Relaxed structures: Pd2Au2Bi

The outermost plane of Au on both faces of a (100) film of Pd2Au2Bi was replaced by Cu, Ag or Pt. The film has 20 atoms in its cell. They relaxed, at the in-plane lattice that an earlier step gave it.

A (100) film of Pd2Au2Bi, about 14 Å thick (on the ordered crystal's own axes), relaxed in PBEsol:
20
Lattice="7.2305 0 0 0 3.5025 0 0 0 26.0866" pbc="T T F"
Au 2.352 1.751 6.613
Pd 4.478 0 6.713
Bi 7.16 0 7.432
Pd 2.51 0 8.657
Au 4.718 1.751 8.784
Pd 6.384 0 10.091
Au 1.215 1.751 10.244
Bi 3.708 0 11.182
Au 6.167 1.751 12.243
Pd 1.076 0 12.327
Pd 4.692 0 13.76
Au 2.552 1.751 13.843
Bi 0.093 0 14.904
Au 4.83 1.751 15.842
Pd 2.769 0 15.996
Au 1.102 1.751 17.303
Pd 6.125 0 17.429
Bi 3.545 0 18.654
Pd 0.863 0 19.374
Au 5.967 1.751 19.474

A (100) film of Pd2Au2Bi, about 14 Å thick (on the ordered crystal's own axes), relaxed in r2SCAN:
20
Lattice="7.2305 0 0 0 3.5025 0 0 0 26.0866" pbc="T T F"
Au 2.244 1.751 6.451
Pd 4.378 0 6.617
Bi 7.092 0 7.082
Pd 2.325 0 8.544
Au 4.655 1.751 8.7
Pd 6.569 0 9.782
Au 1.363 1.751 10.39
Bi 3.805 0 11.018
Au 6.213 1.751 12.041
Pd 1.123 0 12.477
Pd 4.739 0 13.609
Au 2.597 1.751 14.046
Bi 0.19 0 15.069
Au 4.979 1.751 15.696
Pd 2.953 0 16.305
Au 1.04 1.751 17.387
Pd 5.94 0 17.542
Bi 3.477 0 19.004
Pd 0.763 0 19.47
Au 5.86 1.751 19.636

A (100) film of Pd2Au2Bi, about 14 Å thick (on the ordered crystal's own axes), with Cu for the outermost Au, relaxed in PBEsol:
20
Lattice="7.2305 0 0 0 3.5025 0 0 0 25.8612" pbc="T T F"
Pd 4.576 0 6.65
Cu 2.711 1.751 6.707
Bi 7.203 0 7.468
Pd 2.499 0 8.482
Au 4.652 1.751 8.725
Au 1.11 1.751 10.036
Pd 6.261 0 10.068
Bi 3.625 0 11.111
Pd 1.017 0 12.148
Au 6.114 1.751 12.207
Pd 4.633 0 13.714
Au 2.498 1.751 13.654
Bi 0.009 0 14.75
Pd 2.646 0 15.793
Au 4.725 1.751 15.825
Au 1.037 1.751 17.136
Pd 6.115 0 17.379
Bi 3.587 0 18.394
Pd 0.96 0 19.211
Cu 6.327 1.751 19.154

A (100) film of Pd2Au2Bi, about 14 Å thick (on the ordered crystal's own axes), with Cu for the outermost Au, relaxed in r2SCAN:
20
Lattice="7.2305 0 0 0 3.5025 0 0 0 25.8612" pbc="T T F"
Pd 4.416 0 6.56
Cu 2.487 1.751 6.589
Bi 7.173 0 6.985
Pd 2.295 0 8.383
Au 4.577 1.751 8.637
Pd 6.505 0 9.66
Au 1.302 1.751 10.24
Bi 3.749 0 10.942
Au 6.17 1.751 11.933
Pd 1.092 0 12.336
Pd 4.707 0 13.525
Au 2.555 1.751 13.928
Bi 0.134 0 14.92
Au 4.917 1.751 15.621
Pd 2.89 0 16.202
Au 0.961 1.751 17.224
Pd 5.91 0 17.479
Bi 3.558 0 18.877
Pd 0.801 0 19.301
Cu 6.103 1.751 19.273

A (100) film of Pd2Au2Bi, about 14 Å thick (on the ordered crystal's own axes), with Ag for the outermost Au, relaxed in PBEsol:
20
Lattice="7.2305 0 0 0 3.5025 0 0 0 25.8612" pbc="T T F"
Ag 2.519 1.751 6.437
Pd 4.632 0 6.657
Bi 7.213 0 7.469
Pd 2.528 0 8.501
Au 4.665 1.751 8.726
Au 1.126 1.751 10.035
Pd 6.277 0 10.075
Bi 3.643 0 11.109
Pd 1.035 0 12.145
Au 6.131 1.751 12.213
Au 2.515 1.751 13.649
Pd 4.65 0 13.716
Bi 0.027 0 14.752
Pd 2.662 0 15.786
Au 4.741 1.751 15.826
Au 1.05 1.751 17.135
Pd 6.143 0 17.361
Bi 3.598 0 18.392
Pd 1.016 0 19.204
Ag 6.134 1.751 19.425

A (100) film of Pd2Au2Bi, about 14 Å thick (on the ordered crystal's own axes), with Ag for the outermost Au, relaxed in r2SCAN:
20
Lattice="7.2305 0 0 0 3.5025 0 0 0 25.8612" pbc="T T F"
Ag 2.387 1.751 6.263
Pd 4.504 0 6.566
Bi 7.142 0 7.068
Pd 2.336 0 8.373
Au 4.588 1.751 8.653
Pd 6.489 0 9.737
Au 1.306 1.751 10.21
Bi 3.744 0 10.951
Au 6.177 1.751 11.975
Pd 1.096 0 12.312
Pd 4.711 0 13.549
Au 2.562 1.751 13.886
Bi 0.128 0 14.91
Au 4.921 1.751 15.651
Pd 2.874 0 16.124
Au 0.972 1.751 17.208
Pd 5.951 0 17.488
Bi 3.527 0 18.794
Pd 0.889 0 19.295
Ag 6.002 1.751 19.599

A (100) film of Pd2Au2Bi, about 14 Å thick (on the ordered crystal's own axes), with Pt for the outermost Au, relaxed in PBEsol:
20
Lattice="7.2305 0 0 0 3.5025 0 0 0 25.8612" pbc="T T F"
Pd 3.784 0 6.43
Bi 7.119 0 7.101
Pt 1.957 1.751 7.235
Au 4.919 1.751 8.142
Pd 3.025 0 9.058
Pd 6.232 0 9.811
Au 1.07 1.751 9.805
Bi 4.012 0 11.484
Pd 1.309 0 11.877
Au 6.341 1.751 12.089
Au 2.726 1.751 13.772
Pd 4.924 0 13.984
Bi 0.396 0 14.377
Pd 2.616 0 16.05
Au 4.685 1.751 16.057
Pd 6.64 0 16.804
Au 1.304 1.751 17.719
Pt 5.572 1.751 18.626
Bi 3.504 0 18.76
Pd 0.169 0 19.432

A (100) film of Pd2Au2Bi, about 14 Å thick (on the ordered crystal's own axes), with Pt for the outermost Au, relaxed in r2SCAN:
20
Lattice="7.2305 0 0 0 3.5025 0 0 0 25.8612" pbc="T T F"
Pd 3.583 0 6.269
Bi 7.054 0 6.727
Pt 1.807 1.751 7.218
Au 4.906 1.751 7.88
Pd 3.086 0 8.985
Pd 6.249 0 9.543
Au 1.11 1.751 9.825
Bi 4.127 0 11.41
Pd 1.424 0 11.938
Au 6.421 1.751 11.967
Pd 5.039 0 13.924
Au 2.805 1.751 13.894
Bi 0.512 0 14.451
Au 4.725 1.751 16.036
Pd 2.634 0 16.319
Pd 6.702 0 16.876
Au 1.291 1.751 17.981
Pt 5.422 1.751 18.643
Bi 3.438 0 19.134
Pd 7.198 0 19.592
